MgSnTe2 (I-42d)

MgSnTe2 was built from MgCdTe2 (I-42d) by replacing Cd by Sn.

Method
Structure relaxed by PBEsol in our DFT code. Also run on that structure: the hybrid HSE06@PBE (GPAW). Relaxed separately: the machine-learned potential SevenNet-0+D3(BJ) and LAK (VASP).

Computing times, on virtual CPUs of a shared Intel Xeon (Granite Rapids) server
Method | k-points | One run
PBEsol (our DFT code) | 5×5×5 | 2.1 min on 1 CPU
LAK (VASP) | 5×5×5 | not given
HSE06@PBE (GPAW) | 3×3×3 | not given
SevenNet-0+D3(BJ) | n/a | under 1 s on 1 CPU
One run is the wall time to compute the 8-atom cell from scratch, at fixed geometry with those k-points, plus any analysis of its bands, orbitals and charges, which differs between methods.

A machine-learned potential finds that this structure, once disturbed, distorts and gains at least 89 meV per atom. The HSE06@PBE k-mesh misses a band edge, which was reached by a step of 0.14 eV along the PBEsol bands. Spin-orbit coupling is left out of the properties listed below, though the crystal holds Te. In PBEsol, the valence edge lies off the points of symmetry and was only roughly located, which at times puts the hole mass 10% or more off.

Properties
Property | PBEsol | HSE06@PBE | SevenNet-0+D3(BJ) | LAK
Band gap (eV) | 0.51 | 0.90 | n/a | 0.77
Formation energy (eV/atom) | −0.350 | n/a | −0.428 | −0.440
Volume per atom (Å³) | 38.66 | n/a | 38.21 | 41.08
Harmonic-mean electron mass (m_e) | 0.441 | n/a | n/a | 0.461
Harmonic-mean hole mass (m_e) | 0.64 | n/a | n/a | 0.60
Highest TO phonon at Γ (cm⁻¹) | 229 | n/a | 254 | n/a

In PBEsol the gap is indirect; the valence edge is mainly Te p; the conduction edge is mainly Sn p.

Stability
At 0 K, PBEsol finds it unstable against strain.

Structure
data_MgSnTe2
_symmetry_space_group_name_H-M 'I-42d'
_symmetry_Int_Tables_number 122
_cell_length_a 6.826
_cell_length_b 6.826
_cell_length_c 13.276
_cell_angle_alpha 90
_cell_angle_beta 90
_cell_angle_gamma 90
loop_
_atom_site_label
_atom_site_fract_x
_atom_site_fract_y
_atom_site_fract_z
Mg1 0 0 0
Sn1 0 0 0.5
Te1 0.25 0.2855 0.375

Mg has 4 Te at 2.79 Å; Sn has 4 Te at 3.08 Å.